Relaxed structures: Ag4CuIn

One point defect at a time was put into Ag4CuIn: In vacancy (13-fold site); H interstitial. The perfect cell has 36 atoms. Its lattice was held, and the atoms relaxed.

Ag4CuIn (Cm), relaxed in r2SCAN:
{"group": "Cm", "cell": {"a": 14.626, "b": 2.99, "c": 10.052, "beta": 110.88}, "sites": [["Ag", "2a", 0.043, 0.5, 0.2366], ["Ag", "2a", 0.188, 0.5, 0.9848], ["Ag", "2a", 0.2115, 0, 0.2401], ["Ag", "2a", 0.2604, 0.5, 0.7529], ["Ag", "2a", 0.3231, 0.5, 0.5024], ["Ag", "2a", 0.3672, 0, 0.0009], ["Ag", "2a", 0.3784, 0.5, 0.2506], ["Ag", "2a", 0.4893, 0, 0.5072], ["Cu", "2a", 0.0366, 0, 0.0096], ["Cu", "2a", 0.1009, 0, 0.7467], ["In", "2a", 0.1521, 0, 0.4956], ["In", "2a", 0.4496, 0, 0.7725]]}

Ag4CuIn (Cm), relaxed in r2SCAN+D3(BJ):
{"group": "Cm", "cell": {"a": 14.518, "b": 2.963, "c": 9.971, "beta": 110.85}, "sites": [["Ag", "2a", 0.043, 0.5, 0.2368], ["Ag", "2a", 0.1888, 0.5, 0.9856], ["Ag", "2a", 0.2116, 0, 0.2408], ["Ag", "2a", 0.2603, 0.5, 0.7526], ["Ag", "2a", 0.3232, 0.5, 0.5029], ["Ag", "2a", 0.3674, 0, 0.0007], ["Ag", "2a", 0.3783, 0.5, 0.2505], ["Ag", "2a", 0.4895, 0, 0.5069], ["Cu", "2a", 0.0369, 0, 0.0086], ["Cu", "2a", 0.1004, 0, 0.7475], ["In", "2a", 0.1522, 0, 0.4958], ["In", "2a", 0.4484, 0, 0.7713]]}

A neutral In vacancy (13-fold site) in Ag4CuIn (Cm), 36-atom cell, relaxed in r2SCAN:
35
Lattice="-7.2953 4.4848 -0.5063 7.2953 4.4848 0.5063 4.2245 0 -9.1207" pbc="T T T"
Ag 1.274 4.485 -9.279
Cu 3.595 3.166 -9.107
Cu 3.595 5.803 -9.107
Ag 6.132 1.542 -8.974
Ag 6.132 7.428 -8.974
Ag 6.071 4.485 -8.903
Ag 8.699 2.99 -8.721
Ag 8.699 5.98 -8.721
Cu 10.975 4.485 -8.567
Cu 1.85 3.138 -7.054
Ag -0.565 4.485 -7.102
Cu 1.85 5.832 -7.054
In 4.146 1.713 -6.957
In 4.146 7.256 -6.957
Ag 6.849 3.001 -6.576
Ag 6.849 5.968 -6.576
Cu 9.209 4.485 -6.529
Ag -2.591 4.485 -4.948
Ag 2.385 4.485 -4.754
Ag 2.332 1.521 -4.737
Ag 2.332 7.448 -4.737
In -0.076 3 -4.601
In -0.076 5.97 -4.601
Ag 4.745 3.009 -4.416
Ag 4.745 5.961 -4.416
In 7.221 4.485 -4.111
Ag -4.614 4.485 -2.729
Ag -2.18 3.004 -2.445
Ag -2.18 5.965 -2.445
Ag 2.73 2.998 -2.212
Ag 2.73 5.971 -2.212
Ag 0.232 1.512 -2.073
Ag 0.281 4.485 -2.118
Ag 0.232 7.458 -2.073
Ag 5.148 4.485 -1.932

A neutral In vacancy (13-fold site) in Ag4CuIn (Cm), 36-atom cell, relaxed in PBEsol:
35
Lattice="-7.2119 4.444 -0.4965 7.2119 4.444 0.4965 4.1817 0 -9.0228" pbc="T T T"
Ag 1.264 4.444 -9.178
Cu 3.57 3.122 -9.033
Cu 3.57 5.766 -9.033
Ag 6.066 1.527 -8.879
Ag 6.066 7.361 -8.879
Ag 6.018 4.444 -8.818
Ag 8.6 2.962 -8.629
Ag 8.6 5.926 -8.629
Cu 10.865 4.444 -8.498
Cu 1.813 3.1 -6.966
Ag -0.579 4.444 -7.029
Cu 1.813 5.788 -6.966
In 4.103 1.705 -6.873
In 4.103 7.183 -6.873
Ag 6.758 2.98 -6.505
Cu 9.1 4.444 -6.451
Ag 6.758 5.908 -6.505
Ag -2.569 4.444 -4.887
Ag 2.297 1.508 -4.667
Ag 2.342 4.444 -4.681
Ag 2.297 7.38 -4.667
In -0.089 2.973 -4.564
In -0.089 5.915 -4.564
Ag 4.685 2.986 -4.361
Ag 4.685 5.902 -4.361
In 7.13 4.444 -4.067
Ag -4.542 4.444 -2.687
Ag -2.134 2.978 -2.416
Ag -2.134 5.91 -2.416
Ag 2.719 2.971 -2.178
Ag 2.719 5.917 -2.178
Ag 0.257 1.5 -2.08
Ag 0.303 4.444 -2.121
Ag 0.257 7.388 -2.08
Ag 5.107 4.444 -1.904

A neutral In vacancy (13-fold site) in Ag4CuIn (Cm), 36-atom cell, relaxed in r2SCAN+D3(BJ):
35
Lattice="-7.2412 4.4447 -0.5052 7.2412 4.4447 0.5052 4.1894 0 -9.0477" pbc="T T T"
Ag 1.264 4.445 -9.206
Cu 3.571 3.129 -9.033
Cu 3.571 5.76 -9.033
Ag 6.082 1.526 -8.904
Ag 6.082 7.363 -8.904
Ag 6.015 4.445 -8.827
Ag 8.627 2.965 -8.65
Ag 8.627 5.924 -8.65
Cu 10.895 4.445 -8.501
Cu 1.831 3.102 -6.992
Ag -0.571 4.445 -7.047
Cu 1.831 5.788 -6.992
In 4.114 1.694 -6.896
In 4.114 7.195 -6.896
Ag 6.782 2.977 -6.52
Cu 9.132 4.445 -6.463
Ag 6.782 5.912 -6.52
Ag -2.574 4.445 -4.913
Ag 2.309 1.508 -4.687
Ag 2.363 4.445 -4.715
Ag 2.309 7.381 -4.687
In -0.08 2.973 -4.571
In -0.08 5.916 -4.571
Ag 4.708 2.986 -4.387
Ag 4.708 5.904 -4.387
In 7.165 4.445 -4.076
Ag -4.575 4.445 -2.707
Ag -2.159 2.976 -2.43
Ag -2.159 5.913 -2.43
Ag 2.714 2.975 -2.19
Ag 2.714 5.914 -2.19
Ag 0.238 1.5 -2.069
Ag 0.282 4.445 -2.109
Ag 0.238 7.39 -2.069
Ag 5.115 4.445 -1.916

A neutral H interstitial in Ag4CuIn (Cm), 36-atom cell, relaxed in r2SCAN:
37
Lattice="-7.2953 4.4848 -0.5063 7.2953 4.4848 0.5063 4.2245 0 -9.1207" pbc="T T T"
Ag 1.404 4.527 -9.107
Ag 6.111 1.516 -8.939
Ag 6.111 4.545 -8.939
Ag 6.167 7.515 -8.921
Ag 8.626 3.03 -8.677
Ag 8.699 6.018 -8.601
H 1.124 7.515 -7.23
Ag -0.636 4.527 -7.054
In 3.957 1.528 -6.95
In 3.957 4.532 -6.95
In 4.039 7.515 -6.869
Cu 1.655 3.03 -6.848
Cu 1.672 5.973 -6.821
Ag 6.476 3.03 -6.551
Ag 6.659 6.019 -6.547
Cu 8.967 4.572 -6.314
Ag -2.622 4.534 -4.823
Ag 2.263 1.53 -4.553
In -0.156 3.03 -4.602
Ag 2.263 4.531 -4.553
In -0.166 6.026 -4.586
Ag 2.284 7.515 -4.499
Ag 4.652 3.03 -4.33
Ag 4.673 6.011 -4.317
In 7.129 4.519 -4.08
Ag -4.489 4.538 -2.589
Ag -2.11 3.03 -2.336
Ag -2.103 6.026 -2.335
Ag 0.321 1.528 -2.133
Ag 2.786 3.03 -2.107
Ag 0.321 4.533 -2.133
Ag 2.806 6.008 -2.083
Ag 0.359 7.515 -2.131
Ag 5.192 4.519 -1.829
Cu -0.51 3.03 -0.075
Cu -0.521 6.085 -0.048
Cu 6.774 4.461 0.458

A neutral H interstitial in Ag4CuIn (Cm), 36-atom cell, relaxed in PBEsol:
37
Lattice="-7.2119 4.444 -0.4965 7.2119 4.444 0.4965 4.1817 0 -9.0228" pbc="T T T"
Ag 1.361 4.477 -9.031
Ag 6.05 1.51 -8.842
Ag 6.05 4.495 -8.842
Ag 6.071 7.447 -8.828
Ag 8.545 3.003 -8.569
Ag 8.573 5.972 -8.534
H 1.171 7.447 -7.135
Ag -0.639 4.48 -6.976
In 3.961 1.52 -6.838
Cu 1.656 3.003 -6.79
In 3.961 4.485 -6.838
Cu 1.665 5.868 -6.762
In 3.988 7.447 -6.8
Ag 6.466 3.003 -6.477
Ag 6.573 5.969 -6.48
Cu 8.877 4.581 -6.266
Ag -2.596 4.489 -4.768
In -0.158 3.003 -4.559
Ag 2.238 1.523 -4.494
Ag 2.238 4.483 -4.494
In -0.164 5.967 -4.533
Ag 2.248 7.447 -4.471
Ag 4.613 3.003 -4.282
Ag 4.616 5.961 -4.272
In 7.048 4.483 -4.036
Ag -4.451 4.488 -2.562
Ag -2.086 3.003 -2.322
Ag -2.083 5.967 -2.312
Ag 0.324 1.521 -2.118
Ag 2.759 3.003 -2.079
Ag 0.324 4.484 -2.118
Ag 2.761 5.961 -2.066
Ag 0.337 7.447 -2.107
Ag 5.129 4.483 -1.816
Cu -0.527 3.003 -0.061
Cu -0.53 5.984 -0.044
Cu 6.682 4.466 0.453

A neutral H interstitial in Ag4CuIn (Cm), 36-atom cell, relaxed in r2SCAN+D3(BJ):
37
Lattice="-7.2412 4.4447 -0.5052 7.2412 4.4447 0.5052 4.1894 0 -9.0477" pbc="T T T"
Ag 1.375 4.483 -9.046
Ag 6.062 1.506 -8.865
Ag 6.062 4.5 -8.865
Ag 6.103 7.448 -8.847
Ag 8.562 3.003 -8.604
Ag 8.616 5.968 -8.541
H 1.136 7.448 -7.163
Ag -0.64 4.486 -6.997
In 3.943 1.516 -6.875
In 3.943 4.49 -6.875
Cu 1.65 3.003 -6.801
Cu 1.665 5.901 -6.774
In 4.003 7.448 -6.815
Ag 6.447 3.003 -6.493
Ag 6.601 5.965 -6.492
Cu 8.906 4.55 -6.269
Ag -2.607 4.492 -4.794
In -0.159 3.003 -4.572
In -0.168 5.97 -4.55
Ag 2.241 1.518 -4.51
Ag 2.241 4.488 -4.51
Ag 2.257 7.448 -4.469
Ag 4.619 3.003 -4.298
Ag 4.634 5.959 -4.288
In 7.073 4.481 -4.045
Ag -4.461 4.493 -2.571
Ag -2.094 3.003 -2.328
Ag -2.089 5.97 -2.324
Ag 0.32 1.518 -2.119
Ag 2.767 3.003 -2.086
Ag 0.32 4.489 -2.119
Ag 2.78 5.958 -2.066
Ag 0.347 7.448 -2.112
Ag 5.153 4.481 -1.819
Cu -0.518 3.003 -0.063
Cu -0.525 6.01 -0.041
Cu 6.716 4.441 0.464
